Relaxed structures: GaAlBiSb

Shear strain was applied to GaAlBiSb between [001] and [010]. The strain is the decrease of the right angle between them, in hundredths of a radian. Indices refer to the conventional cell of the ordered crystal (Cc). On the tetragonal axes of the simpler crystal in which Sb and Bi aren't told apart, [001] is of the type <111> and [010] is of the type <110>. Only the atoms relaxed in the strained cells.

GaAlBiSb (Cc), relaxed in SOGGA (VASP):
{"group": "Cc", "cell": {"a": 8.796, "b": 8.796, "c": 7.606, "beta": 125.25}, "sites": [["Al", "4a", 0.1202, 0.3705, 0.0001], ["Bi", "4a", 0.2513, 0.3735, 0.75], ["Ga", "4a", 0.1298, 0.1199, 0.5], ["Sb", "4a", 0.2486, 0.1237, 0.25]]}

GaAlBiSb (Cc), relaxed in HISS (our DFT code):
{"group": "Cc", "cell": {"a": 8.79, "b": 8.79, "c": 7.608, "beta": 125.26}, "sites": [["Al", "4a", 0.1296, 0.3705, 0], ["Bi", "4a", 0.499, 0.126, 0.75], ["Ga", "4a", 0.1204, 0.1203, 0.5], ["Sb", "4a", 0.001, 0.124, 0.75]]}

GaAlBiSb (Cc), +1.5% shear strain between [001] and [010], relaxed in r2SCAN (our DFT code):
8
Lattice="-2.5484 -0.0191 7.225 -7.658 -0.0574 0.001 5.07 -4.3859 -3.613" pbc="T T T"
Bi 1.257 -2.201 -0.909
Al -3.818 -2.191 0.036
Sb -0.026 -4.421 2.715
Sb -3.842 -2.252 2.715
Bi -7.663 -0.072 2.704
Ga -5.16 -4.414 3.577
Ga -1.318 -2.261 3.578
Al -5.08 -0.075 3.649

GaAlBiSb (Cc), +1.5% shear strain between [001] and [010], relaxed in PBEsol (our DFT code):
8
Lattice="-2.5387 -0.019 7.2044 -7.6323 -0.0572 -0.0002 5.0524 -4.3737 -3.6021" pbc="T T T"
Bi 1.252 -2.194 -0.908
Al -3.804 -2.184 0.036
Sb -0.024 -4.408 2.709
Sb -3.828 -2.248 2.708
Bi -7.638 -0.075 2.693
Ga -5.142 -4.4 3.566
Ga -1.314 -2.256 3.567
Al -5.062 -0.074 3.639

GaAlBiSb (Cc), +1.5% shear strain between [001] and [010], relaxed in HISS (our DFT code):
8
Lattice="-2.532 -0.019 7.1779 -7.608 -0.057 0.0013 5.037 -4.3572 -3.5896" pbc="T T T"
Bi 1.248 -2.185 -0.904
Al -3.795 -2.18 0.033
Sb -0.025 -4.391 2.699
Sb -3.815 -2.239 2.699
Bi -7.613 -0.072 2.686
Ga -5.125 -4.387 3.556
Ga -1.308 -2.244 3.557
Al -5.049 -0.072 3.622

GaAlBiSb (Cc), +3% shear strain between [001] and [010], relaxed in r2SCAN (our DFT code):
8
Lattice="-2.5484 -0.0382 7.225 -7.658 -0.1148 0.001 5.0368 -4.3477 -3.613" pbc="T T T"
Bi 1.243 -2.198 -0.908
Al -3.833 -2.214 0.036
Sb -3.86 -2.285 2.715
Bi -7.664 -0.136 2.704
Ga -5.191 -4.448 3.577
Ga -1.337 -2.267 3.578
Al -5.082 -0.107 3.649
Sb -5.094 -0.078 6.328

GaAlBiSb (Cc), +3% shear strain between [001] and [010], relaxed in PBEsol (our DFT code):
8
Lattice="-2.5387 -0.0381 7.2044 -7.6323 -0.1145 -0.0002 5.0194 -4.3356 -3.6021" pbc="T T T"
Bi 1.238 -2.191 -0.908
Al -3.818 -2.206 0.036
Sb -3.847 -2.281 2.708
Bi -7.641 -0.139 2.693
Ga -5.173 -4.434 3.566
Ga -1.333 -2.261 3.568
Al -5.065 -0.105 3.639
Sb -5.074 -0.077 6.311

GaAlBiSb (Cc), +3% shear strain between [001] and [010], relaxed in HISS (our DFT code):
8
Lattice="-2.532 -0.0379 7.1779 -7.608 -0.1141 0.0013 5.004 -4.3192 -3.5896" pbc="T T T"
Bi 1.234 -2.182 -0.903
Al -3.81 -2.203 0.033
Sb -3.833 -2.272 2.699
Bi -7.615 -0.135 2.685
Ga -5.157 -4.421 3.556
Ga -1.326 -2.249 3.557
Al -5.05 -0.104 3.622
Sb -5.06 -0.076 6.288

GaAlBiSb (Cc), +4.5% shear strain between [001] and [010], relaxed in r2SCAN (our DFT code):
8
Lattice="-2.5484 -0.0573 7.225 -7.658 -0.1722 0.001 5.0036 -4.3094 -3.613" pbc="T T T"
Bi 1.229 -2.195 -0.908
Al -3.847 -2.236 0.036
Sb -3.878 -2.318 2.714
Bi -7.666 -0.199 2.703
Ga -5.223 -4.482 3.577
Ga -1.356 -2.272 3.579
Al -5.085 -0.138 3.649
Sb -5.092 -0.12 6.328

GaAlBiSb (Cc), +4.5% shear strain between [001] and [010], relaxed in PBEsol (our DFT code):
8
Lattice="-2.5387 -0.0571 7.2044 -7.6323 -0.1717 -0.0002 4.9863 -4.2974 -3.6021" pbc="T T T"
Bi 1.225 -2.188 -0.907
Al -3.832 -2.227 0.036
Sb -3.865 -2.314 2.708
Bi -7.643 -0.203 2.692
Ga -5.204 -4.467 3.565
Ga -1.353 -2.266 3.569
Al -5.067 -0.137 3.639
Sb -5.071 -0.119 6.311

GaAlBiSb (Cc), +4.5% shear strain between [001] and [010], relaxed in SOGGA (VASP):
8
Lattice="-2.5299 -0.0569 7.1825 -7.6066 -0.1712 -0.0005 4.9693 -4.284 -3.591" pbc="T T T"
Bi 1.22 -2.179 -0.906
Al -3.82 -2.224 0.034
Sb -3.851 -2.31 2.702
Bi -7.618 -0.207 2.682
Ga -5.186 -4.452 3.556
Ga -1.348 -2.259 3.559
Al -5.052 -0.131 3.625
Sb -5.052 -0.118 6.294

GaAlBiSb (Cc), +4.5% shear strain between [001] and [010], relaxed in HISS (our DFT code):
8
Lattice="-2.532 -0.0569 7.1779 -7.608 -0.1711 0.0013 4.971 -4.2812 -3.5896" pbc="T T T"
Bi 1.219 -2.178 -0.903
Al -3.825 -2.225 0.033
Sb -3.851 -2.305 2.698
Bi -7.616 -0.198 2.685
Ga -5.188 -4.454 3.556
Ga -1.345 -2.254 3.558
Al -5.052 -0.136 3.622
Sb -5.058 -0.118 6.288
